Relaxed structures: HgO

In HgO, every Hg atom was replaced by Mg, Zn or Cd. Each began in the structure of HgO, and the atoms and the lattice relaxed within its symmetry.

CdO (Cmcm), held on the lattice of HgO, relaxed in PBE+D3(BJ) (GPAW) (doubtful):
{"group": "Cmcm", "cell": {"a": 3.606, "b": 6.716, "c": 5.558}, "sites": [["Cd", "4c", 0, 0.1605, 0.75], ["O", "4c", 0, 0.16, 0.25]]}
